Relaxed structures: YbMnSb2

In YbMnSb2, one Mn atom in 8 was replaced by Fe or Mo. All runs used one cell of 32 atoms, in which the atoms and the lattice relaxed.

Fe substituting for Mn in YbMnSb2 (P4/nmm), 1 in 8, spin-polarized, relaxed in r2SCAN:
{"group": "I-4m2", "cell": {"a": 8.613, "c": 21.191}, "sites": [["Fe", "2a", 0, 0, 0], ["Mn", "2b", 0, 0, 0.5], ["Mn", "4f", 0, 0.5, 0.0007], ["Mn", "8g", 0.2499, 0.2499, 0.5], ["Sb", "2c", 0, 0.5, 0.25], ["Sb", "2d", 0, 0.5, 0.75], ["Sb", "4e", 0, 0, 0.2501], ["Sb", "8h", 0.2498, 0.2502, 0.75], ["Sb", "8i", 0, 0.2461, 0.0791], ["Sb", "8i", 0, 0.2501, 0.5805], ["Yb", "8i", 0, 0.2488, 0.8647], ["Yb", "8i", 0, 0.251, 0.3643]]}

Fe substituting for Mn in YbMnSb2 (P4/nmm), 1 in 8, spin-polarized, relaxed in PBEsol:
{"group": "I-4m2", "cell": {"a": 8.487, "c": 19.817}, "sites": [["Fe", "2a", 0, 0, 0], ["Mn", "2b", 0, 0, 0.5], ["Mn", "4f", 0, 0.5, 0.5011], ["Mn", "8g", 0.2478, 0.2478, 0.5], ["Sb", "2c", 0, 0.5, 0.25], ["Sb", "2d", 0, 0.5, 0.75], ["Sb", "4e", 0, 0, 0.2499], ["Sb", "8h", 0.25, 0.25, 0.25], ["Sb", "8i", 0, 0.2461, 0.0783], ["Sb", "8i", 0, 0.2492, 0.5815], ["Yb", "8i", 0, 0.2495, 0.8717], ["Yb", "8i", 0, 0.2517, 0.3712]]}

Mo substituting for Mn in YbMnSb2 (P4/nmm), 1 in 8, spin-polarized, relaxed in r2SCAN:
{"group": "I-4m2", "cell": {"a": 8.601, "c": 21.248}, "sites": [["Mn", "2b", 0, 0, 0.5], ["Mn", "4f", 0, 0.5, 0.002], ["Mn", "8g", 0.2406, 0.2406, 0], ["Mo", "2a", 0, 0, 0], ["Sb", "2c", 0, 0.5, 0.25], ["Sb", "2d", 0, 0.5, 0.75], ["Sb", "4e", 0, 0, 0.2497], ["Sb", "8h", 0.2498, 0.2502, 0.75], ["Sb", "8i", 0, 0.2493, 0.0838], ["Sb", "8i", 0, 0.2509, 0.5785], ["Yb", "8i", 0, 0.2481, 0.3641], ["Yb", "8i", 0, 0.2505, 0.865]]}

Mo substituting for Mn in YbMnSb2 (P4/nmm), 1 in 8, spin-polarized, relaxed in PBEsol:
{"group": "I-4m2", "cell": {"a": 8.471, "c": 20.002}, "sites": [["Mn", "2b", 0, 0, 0.5], ["Mn", "4f", 0, 0.5, 0.001], ["Mn", "8g", 0.2427, 0.2427, 0], ["Mo", "2a", 0, 0, 0], ["Sb", "2c", 0, 0.5, 0.25], ["Sb", "2d", 0, 0.5, 0.75], ["Sb", "4e", 0, 0, 0.2499], ["Sb", "8h", 0.25, 0.25, 0.75], ["Sb", "8i", 0, 0.2496, 0.5788], ["Sb", "8i", 0, 0.2509, 0.0841], ["Yb", "8i", 0, 0.2486, 0.3705], ["Yb", "8i", 0, 0.2518, 0.8703]]}
